Relaxed structures: Si2GeSn

In Si2GeSn, a fraction x of the Ge atoms was replaced by C. Every composition used one cell of 8 atoms with 2 of these sites, and the atoms and the lattice relaxed.

Si2GeSn (Cm), relaxed in r2SCAN (VASP):
{"group": "Cm", "cell": {"a": 15.207, "b": 4.053, "c": 7.052, "beta": 117.61}, "sites": [["Ge", "2a", 0.0359, 0, 0.7172], ["Ge", "2a", 0.0369, 0.5, 0.1881], ["Si", "2a", 0.2155, 0.5, 0.366], ["Si", "2a", 0.216, 0, 0.8977], ["Si", "2a", 0.2708, 0.5, 0.1047], ["Si", "2a", 0.477, 0, 0.8111], ["Sn", "2a", 0.2833, 0, 0.6169], ["Sn", "2a", 0.4645, 0.5, 0.2983]]}

Si2GeSn (Cm), relaxed in PBEsol (GPAW):
{"group": "Cm", "cell": {"a": 15.177, "b": 4.049, "c": 7.041, "beta": 117.63}, "sites": [["Ge", "2a", 0.0358, 0, 0.7164], ["Ge", "2a", 0.0367, 0.5, 0.1888], ["Si", "2a", 0.2159, 0.5, 0.3669], ["Si", "2a", 0.2164, 0, 0.8976], ["Si", "2a", 0.2706, 0.5, 0.1042], ["Si", "2a", 0.4769, 0, 0.8107], ["Sn", "2a", 0.2837, 0, 0.6173], ["Sn", "2a", 0.464, 0.5, 0.2981]]}

Si4GeCSn2 (Cm), relaxed in PBEsol (GPAW):
{"group": "Cm", "cell": {"a": 14.435, "b": 3.858, "c": 6.7, "beta": 117.49}, "sites": [["C", "2a", 0.4634, 0, 0.1066], ["Ge", "2a", 0.4642, 0.5, 0.6534], ["Si", "2a", 0.0176, 0.5, 0.8919], ["Si", "2a", 0.2239, 0, 0.5616], ["Si", "2a", 0.2804, 0.5, 0.4616], ["Si", "2a", 0.3106, 0, 0.9562], ["Sn", "2a", 0.0201, 0, 0.3231], ["Sn", "2a", 0.2198, 0.5, 0.0456]]}

Si2CSn (Cm), relaxed in PBEsol (GPAW):
{"group": "Cm", "cell": {"a": 14.046, "b": 3.501, "c": 6.412, "beta": 116.95}, "sites": [["C", "2a", 0.0357, 0, 0.7381], ["C", "2a", 0.0401, 0.5, 0.1731], ["Si", "2a", 0.1872, 0, 0.8692], ["Si", "2a", 0.1905, 0.5, 0.3281], ["Si", "2a", 0.2747, 0.5, 0.1012], ["Si", "2a", 0.4974, 0, 0.84], ["Sn", "2a", 0.29, 0, 0.6363], ["Sn", "2a", 0.4845, 0.5, 0.314]]}
